Relaxed structures: Pb3SSeTe

In Pb3SSeTe, every Pb atom was replaced by Cd or Sn. Each began in the structure of Pb3SSeTe, and the atoms and the lattice relaxed within its symmetry.

Sn3SSeTe (I4mm), held on the lattice of Pb3SSeTe, relaxed in PBEsol (VASP):
{"group": "I4mm", "cell": {"a": 4.364, "c": 18.534}, "sites": [["S", "2a", 0, 0, 0.8368], ["Se", "2a", 0, 0, 0.1759], ["Sn", "2a", 0, 0, 0.3255], ["Sn", "2a", 0, 0, 0.6719], ["Sn", "2a", 0, 0, 0.9819], ["Te", "2a", 0, 0, 0.508]]}
